Relaxed structures: Zn2Ge2Sb3P

In Zn2Ge2Sb3P, every Zn atom was replaced by Mg, Cd or Hg. Each began in the structure of Zn2Ge2Sb3P, and the atoms and the lattice relaxed within its symmetry.

Mg2Ge2Sb3P (C2), relaxed in PBEsol:
{"group": "C2", "cell": {"a": 13.038, "b": 6.328, "c": 6.175, "beta": 116.69}, "sites": [["Ge", "4c", 0.121, 0.3936, 0.3886], ["Mg", "4c", 0.1108, 0.8507, 0.8417], ["P", "2b", 0, 0.5937, 0.5], ["Sb", "2a", 0, 0.1599, 0], ["Sb", "4c", 0.2479, 0.1289, 0.7362]]}

Hg2Ge2Sb3P (C2), relaxed in PBEsol:
{"group": "C2", "cell": {"a": 13.312, "b": 6.2, "c": 6.143, "beta": 115.89}, "sites": [["Ge", "4c", 0.1191, 0.3916, 0.3829], ["Hg", "4c", 0.1152, 0.8527, 0.8347], ["P", "2b", 0, 0.5971, 0.5], ["Sb", "2a", 0, 0.1432, 0], ["Sb", "4c", 0.2491, 0.6355, 0.2605]]}

Cd2Ge2Sb3P (C2), held on the lattice of Zn2Ge2Sb3P, relaxed in r2SCAN:
{"group": "C2", "cell": {"a": 13.12, "b": 5.972, "c": 5.93, "beta": 116.18}, "sites": [["Cd", "4c", 0.1132, 0.8565, 0.8334], ["Ge", "4c", 0.1202, 0.3916, 0.3844], ["P", "2b", 0, 0.5886, 0.5], ["Sb", "2a", 0, 0.1464, 0], ["Sb", "4c", 0.2483, 0.6344, 0.2602]]}

Cd2Ge2Sb3P (C2), held on the lattice of Zn2Ge2Sb3P, relaxed in PBEsol:
{"group": "C2", "cell": {"a": 13.06, "b": 5.944, "c": 5.898, "beta": 116.07}, "sites": [["Cd", "4c", 0.1131, 0.8619, 0.7984], ["Ge", "4c", 0.1204, 0.3864, 0.3678], ["P", "2b", 0, 0.5702, 0.5], ["Sb", "2a", 0, 0.1197, 0], ["Sb", "4c", 0.2426, 0.6568, 0.2496]]}
